Relaxed structures: Sc3In2N5

In Sc3In2N5, a fraction x of the In atoms was replaced by Al. Every composition used one cell of 20 atoms with 4 of these sites, and the atoms and the lattice relaxed.

Sc3In2N5 (I4/mmm), relaxed in r2SCAN (VASP):
{"group": "I4/mmm", "cell": {"a": 3.229, "c": 23.0}, "sites": [["In", "4e", 0, 0, 0.399], ["N", "2b", 0, 0, 0.5], ["N", "4e", 0, 0, 0.1005], ["N", "4e", 0, 0, 0.2971], ["Sc", "2a", 0, 0, 0], ["Sc", "4e", 0, 0, 0.2009]]}

Sc6AlIn3N10 (Amm2), relaxed in PBE (VASP):
{"group": "Amm2", "cell": {"a": 4.542, "b": 4.543, "c": 22.813}, "sites": [["Al", "2b", 0.5, 0, 0.1014], ["In", "2a", 0, 0, 0.3992], ["In", "2a", 0, 0, 0.601], ["In", "2b", 0.5, 0, 0.9004], ["N", "2a", 0, 0, 0.1008], ["N", "2a", 0, 0, 0.2951], ["N", "2a", 0, 0, 0.5001], ["N", "2a", 0, 0, 0.7025], ["N", "2a", 0, 0, 0.901], ["N", "2b", 0.5, 0, 0.0115], ["N", "2b", 0.5, 0, 0.193], ["N", "2b", 0.5, 0, 0.3993], ["N", "2b", 0.5, 0, 0.6008], ["N", "2b", 0.5, 0, 0.7959], ["Sc", "2a", 0, 0, 0.0041], ["Sc", "2a", 0, 0, 0.1972], ["Sc", "2a", 0, 0, 0.7972], ["Sc", "2b", 0.5, 0, 0.2978], ["Sc", "2b", 0.5, 0, 0.5044], ["Sc", "2b", 0.5, 0, 0.6972]]}

Sc3AlInN5 (Cmcm), relaxed in PBE (VASP):
{"group": "Cmcm", "cell": {"a": 4.493, "b": 22.409, "c": 4.496}, "sites": [["Al", "4c", 0, 0.1495, 0.25], ["In", "4c", 0, 0.3491, 0.25], ["N", "4c", 0, 0.0559, 0.25], ["N", "4c", 0, 0.1498, 0.75], ["N", "4c", 0, 0.2398, 0.25], ["N", "4c", 0, 0.3492, 0.75], ["N", "4c", 0, 0.4533, 0.25], ["Sc", "4c", 0, 0.0519, 0.75], ["Sc", "4c", 0, 0.2501, 0.75], ["Sc", "4c", 0, 0.4487, 0.75]]}

Sc6Al3InN10 (Amm2), unstable to distortion according to a learned potential, relaxed in PBE (VASP):
{"group": "Amm2", "cell": {"a": 4.443, "b": 4.444, "c": 22.124}, "sites": [["Al", "2a", 0, 0, 0.6003], ["Al", "2b", 0.5, 0, 0.1003], ["Al", "2b", 0.5, 0, 0.901], ["In", "2a", 0, 0, 0.4017], ["N", "2a", 0, 0, 0.0993], ["N", "2a", 0, 0, 0.2952], ["N", "2a", 0, 0, 0.5102], ["N", "2a", 0, 0, 0.6945], ["N", "2a", 0, 0, 0.9009], ["N", "2b", 0.5, 0, 0.1936], ["N", "2b", 0.5, 0, 0.401], ["N", "2b", 0.5, 0, 0.6], ["N", "2b", 0.5, 0, 0.8055], ["N", "2b", 0.5, 0, 0.9992], ["Sc", "2a", 0, 0, 0.0029], ["Sc", "2a", 0, 0, 0.1959], ["Sc", "2a", 0, 0, 0.7999], ["Sc", "2b", 0.5, 0, 0.3003], ["Sc", "2b", 0.5, 0, 0.5028], ["Sc", "2b", 0.5, 0, 0.6953]]}
